Relaxed structures: Cs3KS2

In Cs3KS2, a fraction x of the K atoms was replaced by Na. Every composition used one cell of 12 atoms with 2 of these sites, and the atoms and the lattice relaxed.

Cs3KS2 (P-4m2), relaxed in HSE06 (VASP):
{"group": "P-4m2", "cell": {"a": 5.67, "c": 8.013}, "sites": [["Cs", "1a", 0, 0, 0], ["Cs", "1b", 0.5, 0.5, 0], ["Cs", "1c", 0.5, 0.5, 0.5], ["K", "1d", 0, 0, 0.5], ["S", "2g", 0, 0.5, 0.7398]]}

Cs3KS2 (P-4m2), relaxed in PBEsol (VASP):
{"group": "P-4m2", "cell": {"a": 5.575, "c": 7.877}, "sites": [["Cs", "1a", 0, 0, 0], ["Cs", "1b", 0.5, 0.5, 0], ["Cs", "1c", 0.5, 0.5, 0.5], ["K", "1d", 0, 0, 0.5], ["S", "2g", 0, 0.5, 0.7402]]}

Cs3KS2 (P-4m2), relaxed in LDA (GPAW):
{"group": "P-4m2", "cell": {"a": 5.465, "c": 7.719}, "sites": [["Cs", "1a", 0, 0, 0], ["Cs", "1b", 0.5, 0.5, 0], ["Cs", "1c", 0.5, 0.5, 0.5], ["K", "1d", 0, 0, 0.5], ["S", "2g", 0, 0.5, 0.7392]]}

Cs3KS2 (P-4m2), relaxed in BEEF-vdW (VASP):
{"group": "P-4m2", "cell": {"a": 5.759, "c": 8.141}, "sites": [["Cs", "1a", 0, 0, 0], ["Cs", "1b", 0.5, 0.5, 0], ["Cs", "1c", 0.5, 0.5, 0.5], ["K", "1d", 0, 0, 0.5], ["S", "2g", 0, 0.5, 0.7393]]}

Cs3KS2 (P-4m2), relaxed in WC (SIESTA):
{"group": "P-4m2", "cell": {"a": 5.548, "c": 7.845}, "sites": [["Cs", "1a", 0, 0, 0], ["Cs", "1b", 0.5, 0.5, 0], ["Cs", "1c", 0.5, 0.5, 0.5], ["K", "1d", 0, 0, 0.5], ["S", "2g", 0, 0.5, 0.7412]]}

Cs6KNaS4 (I-42m), unstable to distortion according to a learned potential, relaxed in PBEsol (VASP):
{"group": "I-42m", "cell": {"a": 7.822, "c": 15.6}, "sites": [["Cs", "4c", 0, 0.5, 0], ["Cs", "4d", 0, 0.5, 0.25], ["Cs", "4e", 0, 0, 0.2513], ["K", "2b", 0, 0, 0.5], ["Na", "2a", 0, 0, 0], ["S", "8i", 0.2407, 0.2407, 0.8821]]}

Cs6KNaS4 (I-42m), unstable to distortion according to a learned potential, relaxed in r2SCAN (VASP):
{"group": "I-42m", "cell": {"a": 7.952, "c": 15.854}, "sites": [["Cs", "4c", 0, 0.5, 0], ["Cs", "4d", 0, 0.5, 0.25], ["Cs", "4e", 0, 0, 0.2519], ["K", "2b", 0, 0, 0.5], ["Na", "2a", 0, 0, 0], ["S", "8i", 0.2398, 0.2398, 0.8827]]}

Cs6KNaS4 (I-42m), unstable to distortion according to a learned potential, relaxed in LDA (GPAW):
{"group": "I-42m", "cell": {"a": 7.678, "c": 15.295}, "sites": [["Cs", "4c", 0, 0.5, 0], ["Cs", "4d", 0, 0.5, 0.25], ["Cs", "4e", 0, 0, 0.2526], ["K", "2b", 0, 0, 0.5], ["Na", "2a", 0, 0, 0], ["S", "8i", 0.2403, 0.2403, 0.8825]]}

Cs6KNaS4 (I-42m), unstable to distortion according to a learned potential, relaxed in BEEF-vdW (VASP):
{"group": "I-42m", "cell": {"a": 8.075, "c": 16.105}, "sites": [["Cs", "4c", 0, 0.5, 0], ["Cs", "4d", 0, 0.5, 0.25], ["Cs", "4e", 0, 0, 0.2503], ["K", "2b", 0, 0, 0.5], ["Na", "2a", 0, 0, 0], ["S", "8i", 0.2398, 0.2398, 0.8828]]}

Cs6KNaS4 (I-42m), unstable to distortion according to a learned potential, relaxed in WC (SIESTA):
{"group": "I-42m", "cell": {"a": 7.79, "c": 15.551}, "sites": [["Cs", "4c", 0, 0.5, 0], ["Cs", "4d", 0, 0.5, 0.25], ["Cs", "4e", 0, 0, 0.251], ["K", "2b", 0, 0, 0.5], ["Na", "2a", 0, 0, 0], ["S", "8i", 0.2418, 0.2418, 0.8814]]}

Cs3NaS2 (P-4m2), relaxed in HSE06 (VASP):
{"group": "P-4m2", "cell": {"a": 5.579, "c": 7.863}, "sites": [["Cs", "1a", 0, 0, 0], ["Cs", "1b", 0.5, 0.5, 0], ["Cs", "1c", 0.5, 0.5, 0.5], ["Na", "1d", 0, 0, 0.5], ["S", "2g", 0, 0.5, 0.7319]]}

Cs3NaS2 (P-4m2), relaxed in PBEsol (VASP):
{"group": "P-4m2", "cell": {"a": 5.495, "c": 7.736}, "sites": [["Cs", "1a", 0, 0, 0], ["Cs", "1b", 0.5, 0.5, 0], ["Cs", "1c", 0.5, 0.5, 0.5], ["Na", "1d", 0, 0, 0.5], ["S", "2g", 0, 0.5, 0.7327]]}

Cs3NaS2 (P-4m2), relaxed in LDA (GPAW):
{"group": "P-4m2", "cell": {"a": 5.402, "c": 7.598}, "sites": [["Cs", "1a", 0, 0, 0], ["Cs", "1b", 0.5, 0.5, 0], ["Cs", "1c", 0.5, 0.5, 0.5], ["Na", "1d", 0, 0, 0.5], ["S", "2g", 0, 0.5, 0.7321]]}

Cs3NaS2 (P-4m2), relaxed in BEEF-vdW (VASP):
{"group": "P-4m2", "cell": {"a": 5.666, "c": 7.981}, "sites": [["Cs", "1a", 0, 0, 0], ["Cs", "1b", 0.5, 0.5, 0], ["Cs", "1c", 0.5, 0.5, 0.5], ["Na", "1d", 0, 0, 0.5], ["S", "2g", 0, 0.5, 0.7312]]}

Cs3NaS2 (P-4m2), relaxed in WC (SIESTA):
{"group": "P-4m2", "cell": {"a": 5.474, "c": 7.72}, "sites": [["Cs", "1a", 0, 0, 0], ["Cs", "1b", 0.5, 0.5, 0], ["Cs", "1c", 0.5, 0.5, 0.5], ["Na", "1d", 0, 0, 0.5], ["S", "2g", 0, 0.5, 0.7341]]}
